Relaxed structures: TaRuPtPd

One point defect at a time was put into TaRuPtPd: Pd vacancy; Pt-on-Ta antisite; O interstitial. The perfect cell has 32 atoms. Its lattice was held, and the atoms relaxed.

TaRuPtPd (Pmmm), relaxed in r2SCAN+D3(BJ)-ATM:
{"group": "Pmmm", "cell": {"a": 3.817, "b": 3.869, "c": 4.04}, "sites": [["Pd", "1g", 0, 0.5, 0.5], ["Pt", "1d", 0.5, 0, 0.5], ["Ru", "1f", 0.5, 0.5, 0], ["Ta", "1a", 0, 0, 0]]}

A neutral Pd vacancy in TaRuPtPd (Pmmm), 32-atom cell, relaxed in r2SCAN:
{"group": "Fmmm", "cell": {"a": 8.095, "b": 15.296, "c": 15.506}, "sites": [["Pd", "4a", 0, 0, 0], ["Pd", "8c", 0, 0.25, 0.25], ["Pd", "8h", 0, 0.2493, 0.5], ["Pd", "8i", 0, 0, 0.2501], ["Pt", "16m", 0, 0.1222, 0.377], ["Pt", "16m", 0, 0.1247, 0.1252], ["Ru", "16k", 0.25, 0.1257, 0.25], ["Ru", "16o", 0.2481, 0.1235, 0.5], ["Ta", "16j", 0.25, 0.25, 0.127], ["Ta", "16n", 0.243, 0, 0.3804]]}

A neutral Pd vacancy in TaRuPtPd (Pmmm), 32-atom cell, relaxed in PBEsol:
{"group": "Fmmm", "cell": {"a": 8.047, "b": 15.25, "c": 15.416}, "sites": [["Pd", "4a", 0, 0, 0], ["Pd", "8c", 0, 0.25, 0.25], ["Pd", "8h", 0, 0.2494, 0.5], ["Pd", "8i", 0, 0, 0.2501], ["Pt", "16m", 0, 0.1225, 0.377], ["Pt", "16m", 0, 0.1247, 0.1252], ["Ru", "16k", 0.25, 0.1253, 0.25], ["Ru", "16o", 0.2483, 0.1239, 0.5], ["Ta", "16j", 0.25, 0.25, 0.1266], ["Ta", "16n", 0.2435, 0, 0.3798]]}

A neutral Pd vacancy in TaRuPtPd (Pmmm), 32-atom cell, relaxed in r2SCAN+D3(BJ)-ATM:
{"group": "Fmmm", "cell": {"a": 8.08, "b": 15.267, "c": 15.476}, "sites": [["Pd", "4a", 0, 0, 0], ["Pd", "8c", 0, 0.25, 0.25], ["Pd", "8h", 0, 0.2494, 0.5], ["Pd", "8i", 0, 0, 0.2501], ["Pt", "16m", 0, 0.1222, 0.3771], ["Pt", "16m", 0, 0.1247, 0.1252], ["Ru", "16k", 0.25, 0.1256, 0.25], ["Ru", "16o", 0.2481, 0.1236, 0.5], ["Ta", "16j", 0.25, 0.25, 0.127], ["Ta", "16n", 0.243, 0, 0.3803]]}

A neutral Pt-on-Ta antisite in TaRuPtPd (Pmmm), 32-atom cell, relaxed in r2SCAN:
{"group": "Fmmm", "cell": {"a": 8.095, "b": 15.296, "c": 15.506}, "sites": [["Pd", "16j", 0.25, 0.25, 0.1252], ["Pd", "16n", 0.2494, 0, 0.3745], ["Pt", "4a", 0, 0, 0], ["Pt", "16k", 0.25, 0.1248, 0.25], ["Pt", "16o", 0.2476, 0.1259, 0.5], ["Ru", "16m", 0, 0.1248, 0.3744], ["Ru", "16m", 0, 0.1265, 0.1257], ["Ta", "4b", 0, 0, 0.5], ["Ta", "8c", 0, 0.25, 0.25], ["Ta", "8h", 0, 0.2471, 0.5], ["Ta", "8i", 0, 0, 0.2521]]}

A neutral Pt-on-Ta antisite in TaRuPtPd (Pmmm), 32-atom cell, relaxed in PBEsol:
{"group": "Fmmm", "cell": {"a": 8.047, "b": 15.25, "c": 15.416}, "sites": [["Pd", "16j", 0.25, 0.25, 0.1252], ["Pd", "16n", 0.2493, 0, 0.3745], ["Pt", "4a", 0, 0, 0], ["Pt", "16k", 0.25, 0.1249, 0.25], ["Pt", "16o", 0.248, 0.1258, 0.5], ["Ru", "16m", 0, 0.1249, 0.3746], ["Ru", "16m", 0, 0.1261, 0.1255], ["Ta", "4b", 0, 0, 0.5], ["Ta", "8c", 0, 0.25, 0.25], ["Ta", "8h", 0, 0.2474, 0.5], ["Ta", "8i", 0, 0, 0.2518]]}

A neutral Pt-on-Ta antisite in TaRuPtPd (Pmmm), 32-atom cell, relaxed in r2SCAN+D3(BJ)-ATM:
{"group": "Fmmm", "cell": {"a": 8.08, "b": 15.267, "c": 15.476}, "sites": [["Pd", "16j", 0.25, 0.25, 0.1252], ["Pd", "16n", 0.2495, 0, 0.3745], ["Pt", "4a", 0, 0, 0], ["Pt", "16k", 0.25, 0.1248, 0.25], ["Pt", "16o", 0.2477, 0.1259, 0.5], ["Ru", "16m", 0, 0.1248, 0.3745], ["Ru", "16m", 0, 0.1264, 0.1257], ["Ta", "4b", 0, 0, 0.5], ["Ta", "8c", 0, 0.25, 0.25], ["Ta", "8h", 0, 0.2472, 0.5], ["Ta", "8i", 0, 0, 0.2521]]}

A neutral O interstitial in TaRuPtPd (Pmmm), 32-atom cell, relaxed in r2SCAN:
{"group": "Fmmm", "cell": {"a": 8.095, "b": 15.296, "c": 15.506}, "sites": [["O", "4b", 0, 0, 0.5], ["Pd", "32p", 0.2499, 0.1251, 0.3749], ["Pt", "8d", 0.25, 0, 0.25], ["Pt", "8e", 0.25, 0.25, 0], ["Pt", "8f", 0.25, 0.25, 0.25], ["Pt", "8g", 0.2214, 0, 0], ["Ru", "8i", 0, 0, 0.1289], ["Ru", "8i", 0, 0, 0.3646], ["Ru", "16m", 0, 0.2494, 0.3758], ["Ta", "8h", 0, 0.1281, 0], ["Ta", "8h", 0, 0.136, 0.5], ["Ta", "16m", 0, 0.1245, 0.2495]]}

A neutral O interstitial in TaRuPtPd (Pmmm), 32-atom cell, relaxed in PBEsol:
{"group": "Fmmm", "cell": {"a": 8.047, "b": 15.25, "c": 15.416}, "sites": [["O", "4b", 0, 0, 0.5], ["Pd", "32p", 0.2499, 0.1252, 0.1251], ["Pt", "8d", 0.25, 0, 0.25], ["Pt", "8e", 0.25, 0.25, 0], ["Pt", "8f", 0.25, 0.25, 0.25], ["Pt", "8g", 0.2235, 0, 0], ["Ru", "8i", 0, 0, 0.1281], ["Ru", "8i", 0, 0, 0.365], ["Ru", "16m", 0, 0.2494, 0.3754], ["Ta", "8h", 0, 0.1279, 0], ["Ta", "8h", 0, 0.1354, 0.5], ["Ta", "16m", 0, 0.1249, 0.2495]]}

A neutral O interstitial in TaRuPtPd (Pmmm), 32-atom cell, relaxed in r2SCAN+D3(BJ)-ATM:
{"group": "Fmmm", "cell": {"a": 8.08, "b": 15.267, "c": 15.476}, "sites": [["O", "4b", 0, 0, 0.5], ["Pd", "32p", 0.2498, 0.1251, 0.3749], ["Pt", "8d", 0.25, 0, 0.25], ["Pt", "8e", 0.25, 0.25, 0], ["Pt", "8f", 0.25, 0.25, 0.25], ["Pt", "8g", 0.2218, 0, 0], ["Ru", "8i", 0, 0, 0.1288], ["Ru", "8i", 0, 0, 0.3647], ["Ru", "16m", 0, 0.2494, 0.3757], ["Ta", "8h", 0, 0.1281, 0], ["Ta", "8h", 0, 0.1359, 0.5], ["Ta", "16m", 0, 0.1246, 0.2495]]}
